Relaxed structures: Mg6SiGe2

One point defect at a time was put into Mg6SiGe2: Si interstitial; H interstitial. The perfect cell has 36 atoms. Its lattice was held, and the atoms relaxed.

A neutral Si interstitial in Mg6SiGe2 (Immm), 36-atom cell, relaxed in PBEsol (VASP):
{"group": "Fmm2", "cell": {"a": 8.984, "b": 12.691, "c": 26.927}, "sites": [["Ge", "8c", 0, 0.2452, 0.167], ["Ge", "8c", 0, 0.2488, 0.8342], ["Ge", "8d", 0.2474, 0, 0.583], ["Ge", "8d", 0.2495, 0, 0.4164], ["Mg", "8c", 0, 0.123, 0.7509], ["Mg", "8c", 0, 0.1241, 0.9171], ["Mg", "8c", 0, 0.125, 0.4168], ["Mg", "8c", 0, 0.1252, 0.0809], ["Mg", "8c", 0, 0.1264, 0.5816], ["Mg", "8c", 0, 0.1283, 0.2538], ["Mg", "16e", 0.2412, 0.1268, 0.6665], ["Mg", "16e", 0.249, 0.1263, 0.499], ["Mg", "16e", 0.2495, 0.1248, 0.8335], ["Si", "4a", 0, 0, 0.1708], ["Si", "8c", 0, 0.2491, 0.9994], ["Si", "8d", 0.2484, 0, 0.2488]]}

A neutral H interstitial in Mg6SiGe2 (Immm), 36-atom cell, relaxed in PBEsol (VASP):
37
Lattice="4.4918 6.3455 0 -4.4918 6.3455 0 -4.4918 0 13.4635" pbc="T T T"
Mg -2.229 4.738 0.047
Mg 2.178 4.751 0.014
Si -0.031 6.346 0.023
Mg 2.178 7.94 0.014
Mg -2.229 7.953 0.047
Si 4.418 6.346 0.064
Mg 0.01 1.607 2.281
Ge -2.242 3.158 2.271
Mg -0.008 4.778 2.281
Mg -0.008 7.913 2.281
Ge -2.242 9.533 2.271
Mg 0.01 11.084 2.281
Mg -2.266 1.578 4.527
Mg -2.255 4.757 4.532
Ge -4.501 6.346 4.496
Ge -0.018 6.346 4.532
Mg -2.255 7.934 4.532
Mg -2.266 11.113 4.527
Mg -4.519 4.747 6.749
Mg -4.519 7.944 6.749
Si -2.277 3.165 6.763
Mg -0.034 4.749 6.772
Mg -0.034 7.942 6.772
Si -2.277 9.526 6.763
Mg -2.286 1.575 8.996
Mg -2.302 4.755 8.989
Ge -4.535 6.346 8.985
Ge -0.055 6.346 9.023
Mg -2.302 7.936 8.989
Mg -2.286 11.116 8.996
Mg -4.568 1.621 11.224
Mg -4.548 4.781 11.241
Mg -4.548 7.91 11.241
Mg -4.568 11.07 11.224
Ge -2.313 3.157 11.252
Ge -2.313 9.534 11.252
H -7.829 6.346 12.415
